LiMnS2 (C2/m)

LiMnS2 was derived from LiVS2 (P-3m1) by replacing V by Mn.

Method
We optimised the atoms and lattice with plane-wave PBEsol in VASP, keeping the symmetry. For comparison we relaxed it with r2SCAN (VASP).

Computing times, on virtual CPUs of a shared Intel Xeon server
Method | k-points | One run
PBEsol (VASP) | 11×7×11 | 3.8 min on 8 CPUs
r2SCAN (VASP) | 11×7×11 | 5.9 min on 16 CPUs
HSE06 (VASP) | 6×4×6 | 48 min on 16 CPUs
One run is the wall time to compute the 8-atom cell from scratch, at fixed geometry with those k-points, plus any analysis of its bands, orbitals and charges, which differs between methods.

The formation energy's elemental references include antiferromagnetic fcc Mn and the S8 molecule. The density of states is a broadened average over interpolated bands, and can be 20% or more from the value at the Fermi level itself. Bulk LiMnS2 was computed with one antiparallel order, which can lower its symmetry. At its relaxed geometry under PBEsol, the parallel order ends about 20 meV per magnetic atom lower, so the moment, gap and stability given are not the ground state's.

Structure
The crystal is monoclinic (C2/m). Its 8-atom cell in extended XYZ format, in Å:
8
Lattice="3.3963 0 0 0 5.8988 0.0615 -1.6981 3.0112 5.8587" pbc="T T T"
Li 0 5.93 2.975
Li 1.698 2.98 2.945
S 0 7.892 4.63
S 1.698 1.018 1.29
S 1.698 4.943 4.6
S 0 3.967 1.32
Mn 0 0 0
Mn 1.698 2.949 0.031

Stability
The machine-learned potential MACE-MPA-0 relaxes the crystal into a higher symmetry, or very nearly so.

Properties
Method | Formation energy (eV/atom) | Volume per atom (Å³) | Density of states within 0.4 eV of E_F (states/eV per atom)
PBEsol | −0.911 | 14.59 | 0.58
r2SCAN | n/a | 16.13 | 0.28

It has no band gap in PBEsol, and the states at the Fermi level are mainly Mn d.